Crystal record: Bi2VAlO6 (P4/mmm)

Bi2VAlO6 was built from Bi2FeAlO6 (P2/m; itself made from BiFeO3 by substitution) by replacing Fe by V.

Method
The geometry is from r2SCAN (VASP, 520 eV cutoff) under symmetry constraints. Single-point runs followed with PBEsol+SOC (VASP). Values from PBEsol (VASP) and the machine-learned potential SevenNet-0 follow a separate relaxation.

Computing times, on virtual CPUs of a shared Intel Xeon server
Method | k-points | One run
r2SCAN (VASP) | 8×6×6 | not given
PBEsol (VASP) | 8×6×6 | not given
PBEsol+SOC (VASP) | 8×6×6 | not given
HSEsol (VASP) | 5×3×3 | not given
SevenNet-0 | n/a | under 1 s on 1 CPU
PBEsol+DMFT (w2dynamics) | 12×8×8 | 13 min on 8 CPUs
One run is the wall time to compute the 10-atom cell from scratch, at fixed geometry with those k-points, plus any analysis of its bands, orbitals and charges, which differs between methods. DMFT's k-points and times are for primitive cells, which can have fewer atoms, and one run covers its bands and all the iterations of its loop.

A machine-learned potential finds that this structure, once disturbed, distorts and gains at least 118 meV per atom. r2SCAN tends to overstate a metal's moments. Optical values are for the mean permittivity over polarisations, from direct transitions, broadened by 0.1 eV or more, and lack excitons, local fields and phonons. They have a k-mesh of their own (16×12×12), which can leave them a few per cent off. Free electrons have Gaussian fillings of 0.2 eV here, and an assumed damping of 0.1 eV. In tests on transparent crystals, the index at 589 nm was typically 11% too high in PBEsol and 6% too high in r2SCAN. In tests on known metals, the reflectance of orange or red light was typically 5 points off, but up to 30 in coloured ones such as copper and gold. Where d or f shells are partly filled, semilocal DFT can put their empty levels several eV too low, or make an insulator a metal, and the spectrum is then far off. In tests on known crystals, the index and extinction at 193 nm were typically 0.1 off, and at times 0.6. Bulk Bi2VAlO6 was computed with parallel spins. At its relaxed geometry under PBEsol, one antiparallel start ends about 180 meV per magnetic atom higher, and no other order was tried.

Structure
Tetragonal, P4/mmm (No. 123), with a = 5.454 Å, c = 3.768 Å
O 1a (0, 0, 0), 4k (0.256, 0.256, 1/2), 1c (1/2, 1/2, 0)
Al 1d (1/2, 1/2, 1/2)
V 1b (0, 0, 1/2)
Bi 2f (0, 1/2, 0)

Properties
Formation energy (eV/atom): r2SCAN gives −2.026, PBEsol gives −1.926
Spin moment per atom (μB): r2SCAN gives 0.19, PBEsol gives 0.17, PBEsol+SOC gives 0.15
Volume per atom (Å³): r2SCAN gives 11.21, PBEsol gives 11.09, SevenNet-0 gives 11.78
Reflectance at 589 nm (%): r2SCAN gives 17.1, PBEsol gives 16.8
Refractive index at 589 nm: r2SCAN gives 2.37, PBEsol gives 2.29
Extinction coefficient at 193 nm: r2SCAN gives 2.18, PBEsol gives 2.42

It has no band gap in r2SCAN, and the states at the Fermi level are mainly V d. The hybrid HSE06 in the program VASP has no result, as it failed a test of convergence. Dynamical mean-field theory (PBEsol+DMFT in w2dynamics; U = 5.8 eV and J = 0.64 eV on V d; a static U of 8 eV on O p) describes the paramagnet at 600 K. Such results depend on U and J, and some true Mott insulators stay metals. The paramagnet is a bad metal, in which d electrons of V scatter too strongly to form quasiparticles, so it has no mass enhancement. It has unscreened d moments of up to 1.9 μB.

Stability
At 0 K, SevenNet-0 finds it unstable, with imaginary vibration at the zone centre (down to 248i cm⁻¹).